Relaxed structures: V4C3

One point defect at a time was put into V4C3: C vacancy (site 1 of 2); C vacancy (site 2 of 2); V vacancy (5-fold site). The perfect cell has 28 atoms. Its lattice was held, and the atoms relaxed.

V4C3 (Cmmm), relaxed in PBEsol:
{"group": "Cmmm", "cell": {"a": 5.718, "b": 8.193, "c": 2.892}, "sites": [["C", "2c", 0, 0.5, 0.5], ["C", "4e", 0.25, 0.25, 0], ["V", "4g", 0.2423, 0.5, 0], ["V", "4j", 0, 0.258, 0.5]]}

A neutral C vacancy (site 1 of 2) in V4C3 (Cmmm), 28-atom cell, relaxed in r2SCAN:
{"group": "Fmmm", "cell": {"a": 5.822, "b": 11.516, "c": 16.473}, "sites": [["C", "4a", 0, 0, 0], ["C", "8c", 0, 0.25, 0.25], ["C", "32p", 0.2496, 0.1244, 0.3758], ["V", "8i", 0, 0, 0.1188], ["V", "8i", 0, 0, 0.3742], ["V", "16k", 0.25, 0.1297, 0.25], ["V", "16m", 0, 0.2489, 0.3711], ["V", "16o", 0.2444, 0.1227, 0.5]]}

A neutral C vacancy (site 1 of 2) in V4C3 (Cmmm), 28-atom cell, relaxed in PBEsol:
{"group": "Fmmm", "cell": {"a": 5.784, "b": 11.436, "c": 16.385}, "sites": [["C", "4b", 0, 0, 0.5], ["C", "8c", 0, 0.25, 0.25], ["C", "32p", 0.2497, 0.1244, 0.1242], ["V", "8i", 0, 0, 0.1251], ["V", "8i", 0, 0, 0.3807], ["V", "16k", 0.25, 0.1294, 0.25], ["V", "16m", 0, 0.249, 0.1288], ["V", "16o", 0.247, 0.1233, 0]]}

A neutral C vacancy (site 2 of 2) in V4C3 (Cmmm), 28-atom cell, relaxed in r2SCAN:
{"group": "C2/m", "cell": {"a": 11.516, "b": 5.822, "c": 10.05, "beta": 124.96}, "sites": [["C", "2b", 0, 0.5, 0], ["C", "2c", 0, 0, 0.5], ["C", "2d", 0, 0.5, 0.5], ["C", "4i", 0.2469, 0, 0.9979], ["C", "4i", 0.2496, 0, 0.4984], ["C", "8j", 0.2481, 0.2494, 0.2493], ["V", "4i", 0.1256, 0, 0.7475], ["V", "4i", 0.1275, 0.5, 0.2478], ["V", "4i", 0.1281, 0, 0.2562], ["V", "4i", 0.1319, 0.5, 0.7496], ["V", "8j", 0.1285, 0.25, 0.5079], ["V", "8j", 0.1319, 0.2599, 0.006]]}

A neutral C vacancy (site 2 of 2) in V4C3 (Cmmm), 28-atom cell, relaxed in PBEsol:
{"group": "C2/m", "cell": {"a": 11.436, "b": 5.784, "c": 9.991, "beta": 124.91}, "sites": [["C", "2a", 0, 0, 0], ["C", "2b", 0, 0.5, 0], ["C", "2d", 0, 0.5, 0.5], ["C", "4i", 0.2465, 0, 0.4978], ["C", "4i", 0.2497, 0, 0.9985], ["C", "8j", 0.2481, 0.2493, 0.7493], ["V", "4i", 0.1264, 0, 0.2479], ["V", "4i", 0.1273, 0.5, 0.748], ["V", "4i", 0.1277, 0, 0.7552], ["V", "4i", 0.1314, 0.5, 0.25], ["V", "8j", 0.1285, 0.25, 0.0079], ["V", "8j", 0.1318, 0.2595, 0.5061]]}

A neutral V vacancy (5-fold site) in V4C3 (Cmmm), 28-atom cell, relaxed in r2SCAN:
{"group": "Fmm2", "cell": {"a": 5.822, "b": 11.516, "c": 16.473}, "sites": [["C", "4a", 0, 0, 0.5002], ["C", "4a", 0, 0, 0.9984], ["C", "8c", 0, 0.2461, 0.2512], ["C", "16e", 0.2481, 0.1242, 0.8742], ["C", "16e", 0.25, 0.1251, 0.6248], ["V", "4a", 0, 0, 0.1211], ["V", "4a", 0, 0, 0.6221], ["V", "4a", 0, 0, 0.8781], ["V", "8c", 0, 0.2417, 0.3725], ["V", "8c", 0, 0.2485, 0.1296], ["V", "16e", 0.2428, 0.1301, 0.7528], ["V", "16e", 0.2456, 0.119, 0.4969]]}

A neutral V vacancy (5-fold site) in V4C3 (Cmmm), 28-atom cell, relaxed in PBEsol:
{"group": "Fmm2", "cell": {"a": 5.784, "b": 11.436, "c": 16.385}, "sites": [["C", "4a", 0, 0, 0.0011], ["C", "4a", 0, 0, 0.5013], ["C", "8c", 0, 0.2471, 0.2489], ["C", "16e", 0.2488, 0.123, 0.1257], ["C", "16e", 0.25, 0.125, 0.8751], ["V", "4a", 0, 0, 0.379], ["V", "4a", 0, 0, 0.6218], ["V", "4a", 0, 0, 0.8783], ["V", "8c", 0, 0.2437, 0.1275], ["V", "8c", 0, 0.2491, 0.3704], ["V", "16e", 0.2443, 0.1299, 0.7475], ["V", "16e", 0.2466, 0.1196, 0.0026]]}
